Relaxed structures: Mg6SO3Se2

Hydrostatic pressure was applied to Mg6SO3Se2. The atoms and the lattice relaxed at each pressure.

Mg6SO3Se2 (P1), relaxed in r2SCAN (our DFT code):
12
Lattice="3.1045 -5.6113 0.1043 3.1103 5.614 0.0819 -1.8855 -0.0127 5.8953" pbc="T T T"
Mg 3.048 -1.263 0.316
O 2.132 -2.92 0.798
Se 2.12 1.023 0.828
S 5.288 -0.861 0.97
Mg 2.457 -3.229 2.905
Mg 2.414 1.295 3.285
Mg 1.821 4.695 3.271
Se 1.26 -1.064 3.716
O 1.252 2.824 3.822
O 4.314 0.985 3.861
Mg 1.102 -4.442 5.763
Mg 1.556 2.9 5.85

Mg6SO3Se2 (P1), relaxed in SCAN+rVV10 (VASP):
12
Lattice="3.0822 -5.5961 0.112 3.0849 5.5972 0.0931 -1.8519 -0.0104 5.8565" pbc="T T T"
Mg 3.021 -1.259 0.331
O 2.117 -2.914 0.805
Se 2.106 1.022 0.834
S 5.252 -0.857 0.977
Mg 2.457 -3.223 2.89
Mg 2.407 1.29 3.279
Mg 1.809 4.683 3.26
Se 1.262 -1.064 3.699
O 1.249 2.816 3.803
O 4.295 0.983 3.852
Mg 1.115 -4.425 5.731
Mg 1.566 2.895 5.82

Mg6SO3Se2 (P1), relaxed in LDA (CP2K):
12
Lattice="3.0921 -5.6136 0.1024 3.0825 5.6081 0.0934 -1.8632 -0.0031 5.8601" pbc="T T T"
Mg 3.042 -1.278 0.315
O 2.127 -2.929 0.808
Se 2.117 1 0.819
S 5.271 -0.872 0.976
Mg 2.453 -3.221 2.892
Mg 2.397 1.307 3.261
Mg 1.793 4.708 3.272
Se 1.253 -1.054 3.691
O 4.287 0.991 3.848
O 1.23 2.833 3.8
Mg 1.112 -4.435 5.733
Mg 1.555 2.896 5.826

Mg6SO3Se2 (P1), at 3 GPa, relaxed in r2SCAN (our DFT code) (doubtful: two programs disagree under PBEsol):
12
Lattice="2.7487 -6.2212 0.4762 2.6676 6.1709 0.5163 -0.8614 0.0404 5.3513" pbc="T T T"
Mg 2.404 -1.347 1.015
Se 2.005 1.162 1.004
O 1.985 -3.245 1.062
S 4.773 -1.06 1.501
Mg 2.753 -3.556 2.965
Mg 2.492 1.377 3.464
Se 1.65 -1.199 3.7
O 1.59 3.113 3.729
Mg 4.469 -1.028 3.972
O 4.281 1.113 4.206
Mg 1.675 -4.899 5.634
Mg 2.276 3.262 5.605

Mg6SO3Se2 (P1), at 3 GPa, relaxed in PBEsol (our DFT code) (doubtful: two programs disagree under PBEsol):
12
Lattice="2.7517 -6.23 0.4904 2.6282 6.1633 0.5622 -0.7922 0.0576 5.3294" pbc="T T T"
Se 1.985 1.142 1.006
O 1.959 -3.269 1.103
Mg 2.361 -1.36 1.069
S 4.739 -1.09 1.555
Mg 2.816 -3.552 2.973
Mg 2.549 1.41 3.446
Se 1.679 -1.193 3.728
O 1.617 3.13 3.738
Mg 4.468 -1.016 4.03
O 4.304 1.105 4.246
Mg 1.716 -4.9 5.631
Mg 2.332 3.271 5.602

Mg6SO3Se2 (P1), at 6 GPa, relaxed in r2SCAN (our DFT code):
12
Lattice="2.6877 -6.2608 0.4835 2.5927 6.1984 0.5373 -0.7926 0.0544 5.2482" pbc="T T T"
O 1.97 -3.256 1.049
Mg 2.308 -1.347 1.041
Se 1.998 1.159 0.984
S 4.685 -1.088 1.506
Mg 2.719 -3.557 2.917
Mg 2.411 1.363 3.461
Se 1.637 -1.206 3.647
O 1.578 3.138 3.66
Mg 4.359 -1.026 3.962
O 4.213 1.115 4.157
Mg 2.29 3.291 5.503
Mg 1.652 -4.929 5.559

Mg6SO3Se2 (P1), at 6 GPa, relaxed in PBEsol (our DFT code):
12
Lattice="2.7283 -6.195 0.5004 2.5573 6.1058 0.6142 -0.703 0.0844 5.2633" pbc="T T T"
Se 1.948 1.118 1.006
O 1.916 -3.272 1.135
Mg 2.268 -1.361 1.118
S 4.646 -1.135 1.604
Mg 2.864 -3.508 2.95
Mg 2.579 1.434 3.408
Se 1.702 -1.17 3.728
O 1.635 3.126 3.722
Mg 4.425 -0.995 4.072
O 4.291 1.097 4.266
Mg 1.758 -4.865 5.588
Mg 2.385 3.256 5.553

Mg6SO3Se2 (P1), at 6 GPa, relaxed in SCAN+rVV10 (VASP):
12
Lattice="2.6786 -6.2334 0.4831 2.5775 6.169 0.5431 -0.7794 0.0573 5.2269" pbc="T T T"
Mg 2.293 -1.342 1.047
Se 1.988 1.153 0.979
O 1.958 -3.246 1.054
S 4.662 -1.086 1.511
Mg 2.719 -3.541 2.907
Mg 2.411 1.363 3.445
Se 1.633 -1.2 3.641
O 1.575 3.127 3.65
Mg 4.344 -1.018 3.956
O 4.203 1.104 4.148
Mg 1.655 -4.906 5.537
Mg 2.294 3.28 5.482
